Orthorhombic CdH2F4 from first principles

CdH2F4 was built from CaH2F4 (Fddd) by replacing Ca by Cd.

How was it computed?
We optimised the atoms and lattice with plane-wave HSE06 in VASP, keeping the symmetry. We then ran GLLB-SC (GPAW) on the result. For comparison we relaxed it with r2SCAN (VASP) and the machine-learned potential PET-MAD-S 1.6.

Computing times, on virtual CPUs of a shared Intel Xeon server
Method | k-points | One run
HSE06 (VASP) | 2×2×2 | not given
r2SCAN (VASP) | 5×5×5 | not given
GLLB-SC (GPAW) | 5×5×5 | 2.6 min on 2 CPUs
DD-RSH-CAM (VASP) | 3×3×3 | not given
HSE06+BSE (VASP) | 4×4×4 | not given
PET-MAD-S 1.6 | n/a | under 1 s on 1 CPU
One run is the wall time to compute the 14-atom cell from scratch, at fixed geometry with those k-points, plus any analysis of its bands, orbitals and charges, which differs between methods. One run of DD-RSH-CAM (VASP) leaves out the run for its permittivity. Semilocal runs correct the energies, forces and stresses of HSE06 (VASP) for a coarse k-mesh, and a single run's time leaves them out. The time of a method with +BSE in its name includes its semilocal bands and screening, but not the run whose gap it borrows.

The HSE06 k-mesh is coarse, which can put its gap about 0.1 eV off.

What does the calculation predict?
Property | HSE06 | r2SCAN | PET-MAD-S 1.6 | GLLB-SC
Band gap (eV) | 7.01 | 5.61 | n/a | 8.52
Formation energy (eV/atom) | −1.955 | −2.028 | −2.024 | n/a
Volume per atom (Å³) | 10.55 | 10.25 | 10.25 | n/a
Bulk modulus (GPa) | 82 | 75 | 71 | n/a
Harmonic-mean electron mass (m_e) | n/a | 0.502 | n/a | 0.606
Shear modulus (GPa) | 20 | 23 | 19 | n/a
Debye temperature from elasticity (K) | 333 | 352 | 323 | n/a
Highest TO phonon at Γ (cm⁻¹) | n/a | n/a | 1549 | n/a

In HSE06 the gap is nearly direct; the conduction edge is mainly Cd s and F s. The hybrid DD-RSH-CAM in the program VASP disagrees on the band gap, giving 10.95 eV. Excitons were added by the Bethe-Salpeter equation (HSE06+BSE, in VASP), on PBEsol bands moved rigidly to the gap of HSE06. In tests, such excitons' binding energies lay up to 35% above those of published calculations. The ions are held still. In a polar crystal their screening weakens the real binding, at times severalfold if it is well under 1 eV. The equation's k-mesh and limited bands can put its refractive index 5% off, or 10% near the absorption edge. HSE06's gap is often 1 to 3 eV too narrow in a wide-gap crystal, and about 1 eV in a thin film, which puts the excitons too low by as much, and an index up to 15% too high. In HSE06+BSE, the lowest direct exciton's binding energy is 1.27 eV and the mean refractive index at 589 nm is 1.54. The binding energy counts from the smallest direct gap, and that exciton is dark or weak.

What is known of its stability?
At 0 K, PBEsol in the program VASP finds no imaginary vibration at the zone centre.

Where are the atoms?
{"space_group": "Fddd (No. 70, origin choice 1)", "abc_angstrom": [5.554, 10.019, 10.613], "angles": [90, 90, 90], "sites": [["H", "16g", 0, 0, 0.1215], ["F", "32h", 0.0866, 0.3179, 0.1305], ["Cd", "8b", 0, 0, 0.5]]}

Cd has 8 F at 2.34 to 2.36 Å.